Relaxed structures: PbBr2

Superlattices of PbBr2 and PbCl2 were built with (001) interfaces. Each has n planes of Br and then n of Cl, and n was varied. Each stands free: its atoms and lattice relaxed, so the two kinds of layer share one in-plane lattice. The two pure crystals are given unstrained, in the same structure.

PbBrCl (Cmmm), 1 + 1 superlattice, relaxed in PBE:
{"group": "Cmmm", "cell": {"a": 9.587, "b": 10.224, "c": 4.533}, "sites": [["Br", "4j", 0, 0.2004, 0.5], ["Cl", "4g", 0.1948, 0.5, 0], ["Pb", "2a", 0, 0, 0], ["Pb", "2c", 0, 0.5, 0.5]]}

PbBrCl (P-421m), 2 + 2 superlattice, relaxed in PBE:
{"group": "P-42_1m", "cell": {"a": 6.994, "c": 9.101}, "sites": [["Br", "4e", 0.1947, 0.6947, 0.3745], ["Cl", "4e", 0.1998, 0.6998, 0.8773], ["Pb", "2c", 0, 0.5, 0.1157], ["Pb", "2c", 0, 0.5, 0.6371]]}
